Relaxed structures: Si3N4

One point defect at a time was put into Si3N4: N vacancy; Si vacancy; H interstitial. The perfect cell has 28 atoms. Its lattice was held, and the atoms relaxed.

A neutral N vacancy in Si3N4 (I-43d), 28-atom cell, spin-polarized, relaxed in r2SCAN (VASP):
{"group": "R3", "cell": {"a": 9.109, "c": 11.157}, "sites": [["N", "3a", 0, 0, 0.0377], ["N", "3a", 0, 0, 0.525], ["N", "3a", 0, 0, 0.7829], ["N", "9b", 0.1453, 0.7905, 0.5732], ["N", "9b", 0.1457, 0.3568, 0.323], ["N", "9b", 0.1461, 0.3547, 0.8225], ["N", "9b", 0.1477, 0.7915, 0.0726], ["Si", "9b", 0.1649, 0.707, 0.7091], ["Si", "9b", 0.1662, 0.7083, 0.208], ["Si", "9b", 0.1663, 0.4583, 0.4592], ["Si", "9b", 0.1703, 0.4645, 0.9568]]}

A neutral Si vacancy in Si3N4 (I-43d), 28-atom cell, spin-polarized, relaxed in r2SCAN (VASP):
{"group": "P-4", "cell": {"a": 6.441, "c": 6.441}, "sites": [["N", "4h", 0.0208, 0.7243, 0.1023], ["N", "4h", 0.0262, 0.7589, 0.6613], ["N", "4h", 0.2166, 0.4607, 0.4117], ["N", "4h", 0.2892, 0.4612, 0.8441], ["Si", "1c", 0.5, 0.5, 0], ["Si", "2g", 0, 0.5, 0.2553], ["Si", "4h", 0.1281, 0.2484, 0.8756], ["Si", "4h", 0.2472, 0.6192, 0.6285]]}

A neutral H interstitial in Si3N4 (I-43d), 28-atom cell, relaxed in r2SCAN (VASP):
{"group": "R3", "cell": {"a": 9.109, "c": 11.157}, "sites": [["H", "3a", 0, 0, 0.9313], ["N", "3a", 0, 0, 0.0271], ["N", "3a", 0, 0, 0.2791], ["N", "3a", 0, 0, 0.5357], ["N", "3a", 0, 0, 0.7888], ["N", "9b", 0.1454, 0.3528, 0.8274], ["N", "9b", 0.1461, 0.7922, 0.5767], ["N", "9b", 0.1461, 0.353, 0.3262], ["N", "9b", 0.1473, 0.792, 0.0773], ["Si", "9b", 0.1585, 0.7098, 0.7138], ["Si", "9b", 0.1646, 0.4546, 0.4606], ["Si", "9b", 0.1669, 0.4587, 0.9618], ["Si", "9b", 0.1674, 0.7082, 0.2124]]}
